Magnetic moments of LiCoMnO4 (Imma)

The starting structure is Materials Project mp-753984.

Method
VASP relaxed the atoms and the lattice in PBE+U, with PBE PAW potentials (Li_sv, O, Mn_pv, Co), a 520 eV cutoff, Gaussian smearing of 0.05 eV, U = 3.9 eV on Mn d, U = 3.32 eV on Co d and 5×5×5 k-points along the computed cell's own vectors. r2SCAN was run once at that geometry, with no U, from the same starting spins. The spins are collinear and spin–orbit coupling is left out, so no moment has an orbital part. An atom's moment is the part within a sphere round it, so the atoms' moments needn't add up to the cell's. In a test, such moments on V to Ni lay typically 0.2 to 0.4 μB from measured ordered moments. In a test, a search of spin orders like the one below ended with antiparallel spins for three in four known antiferromagnets, and with parallel ones for seven in eight ferromagnets.

Computing times, on virtual CPUs of a shared server
Method | k-points | Work | Runs | Total CPU time
PBE+U (VASP) | 5×5×5 | 1 cell of 14 atoms, relaxed | 19 | 10 h
r2SCAN (VASP) | 5×5×5 | 1 cell of 14 atoms, fixed geometry | 1 | 20 min
A total includes any relaxation, mostly from another method's geometry, and further runs for band edges, spin states, other properties or references, whose cells and meshes can differ.

The PBE+U formation energy is against the pure elements, each relaxed by the same method but with no U on Mn or Co. It includes the fitted corrections of Wang et al. (2021) that the Materials Project uses: −0.687 eV for each O, −1.668 eV for each Mn and −1.638 eV for each Co. In a test on known compounds, such values lay typically 0.05 eV per atom from measured enthalpies, and over 0.18 in one case of ten. It doesn't show whether the crystal is stable against other compounds.

Structure
The crystal is orthorhombic, Imma (No. 74), with a = 5.745 Å, b = 5.794 Å, c = 8.089 Å. These and the sites are of the conventional cell, and the computed one has 14 atoms.

Element | Site | Position | Spin moment in PBE+U (μB) | Spin moment in r2SCAN (μB)
Li | 4e | 0, 3/4, 0.1289 | 0.00 | 0.00
O | 8h | 0, 0.0285, 0.2631 | −0.04 | 0.00
O | 8i | 0.2762, 1/4, 0.0111 | −0.07 | −0.01
Mn | 4b | 0, 0, 1/2 | 3.16 | 2.94
Co | 4c | 1/4, 1/4, 1/4 | 0.04 | 0.04

Results
Net spin moment of the 14-atom cell: PBE+U gives 6.00 μB, r2SCAN gives 6.00 μB
Formation energy: PBE+U gives −1.868 eV/atom
Volume: PBE+U gives 9.62 Å³ per atom

In PBE+U the state given has parallel spins, and a gap at the computed k-points. Its spins started with sizes of 5 μB on Mn and 0.6 μB on Co. The crystal was first relaxed from a start with parallel spins, and two other patterns of signs were then tried at that geometry. The first state is the one given. The nearest other had antiparallel spins that cancel, and lay within 1 meV per atom of Mn of it, above or below. So small a difference leaves the true order open. The same was done from high starting moments on Co, which ended 80 meV per atom higher, with up to 3.1 μB on Co. The relaxation kept the symmetry of the atoms and their starting spins. Any distortions of under 0.02 Å were then averaged out.